Relaxed structures: NiCu6Zn

One point defect at a time was put into NiCu6Zn: Ni vacancy; Zn vacancy; C interstitial. The perfect cell has 32 atoms. Its lattice was held, and the atoms relaxed.

A neutral Ni vacancy in NiCu6Zn (P4/mmm), 32-atom cell, relaxed in r2SCAN:
{"group": "I4/mmm", "cell": {"a": 7.179, "c": 14.285}, "sites": [["Cu", "8f", 0.25, 0.25, 0.25], ["Cu", "8h", 0.2488, 0.2488, 0], ["Cu", "16n", 0, 0.2445, 0.1243], ["Cu", "16n", 0, 0.2468, 0.3755], ["Ni", "2b", 0, 0, 0.5], ["Ni", "4e", 0, 0, 0.2497], ["Zn", "4c", 0, 0.5, 0], ["Zn", "4d", 0, 0.5, 0.25]]}

A neutral Ni vacancy in NiCu6Zn (P4/mmm), 32-atom cell, relaxed in PBEsol:
{"group": "I4/mmm", "cell": {"a": 7.154, "c": 14.236}, "sites": [["Cu", "8f", 0.25, 0.25, 0.25], ["Cu", "8h", 0.2487, 0.2487, 0], ["Cu", "16n", 0, 0.2445, 0.1242], ["Cu", "16n", 0, 0.2469, 0.3755], ["Ni", "2b", 0, 0, 0.5], ["Ni", "4e", 0, 0, 0.2497], ["Zn", "4c", 0, 0.5, 0], ["Zn", "4d", 0, 0.5, 0.25]]}

A neutral Zn vacancy in NiCu6Zn (P4/mmm), 32-atom cell, relaxed in r2SCAN:
{"group": "I4/mmm", "cell": {"a": 7.179, "c": 14.285}, "sites": [["Cu", "8f", 0.25, 0.25, 0.25], ["Cu", "8h", 0.2446, 0.2446, 0], ["Cu", "16n", 0, 0.2501, 0.1237], ["Cu", "16n", 0, 0.2549, 0.3761], ["Ni", "4c", 0, 0.5, 0], ["Ni", "4d", 0, 0.5, 0.25], ["Zn", "2b", 0, 0, 0.5], ["Zn", "4e", 0, 0, 0.2502]]}

A neutral Zn vacancy in NiCu6Zn (P4/mmm), 32-atom cell, relaxed in PBEsol:
{"group": "I4/mmm", "cell": {"a": 7.154, "c": 14.236}, "sites": [["Cu", "8f", 0.25, 0.25, 0.25], ["Cu", "8h", 0.2446, 0.2446, 0], ["Cu", "16n", 0, 0.2499, 0.1236], ["Cu", "16n", 0, 0.2548, 0.3761], ["Ni", "4c", 0, 0.5, 0], ["Ni", "4d", 0, 0.5, 0.25], ["Zn", "2b", 0, 0, 0.5], ["Zn", "4e", 0, 0, 0.2502]]}

A neutral C interstitial in NiCu6Zn (P4/mmm), 32-atom cell, relaxed in r2SCAN:
{"group": "I4/mmm", "cell": {"a": 7.179, "c": 14.285}, "sites": [["C", "2b", 0, 0, 0.5], ["Cu", "8i", 0, 0.2427, 0], ["Cu", "8j", 0, 0.268, 0.5], ["Cu", "16m", 0.2473, 0.2473, 0.1266], ["Cu", "16n", 0, 0.246, 0.2502], ["Ni", "4e", 0, 0, 0.126], ["Ni", "4e", 0, 0, 0.3746], ["Zn", "8g", 0, 0.5, 0.1284]]}

A neutral C interstitial in NiCu6Zn (P4/mmm), 32-atom cell, relaxed in PBEsol:
{"group": "I4/mmm", "cell": {"a": 7.154, "c": 14.236}, "sites": [["C", "2b", 0, 0, 0.5], ["Cu", "8i", 0, 0.2429, 0], ["Cu", "8j", 0, 0.2672, 0.5], ["Cu", "16m", 0.2475, 0.2475, 0.1265], ["Cu", "16n", 0, 0.2462, 0.25], ["Ni", "4e", 0, 0, 0.126], ["Ni", "4e", 0, 0, 0.3741], ["Zn", "8g", 0, 0.5, 0.1282]]}
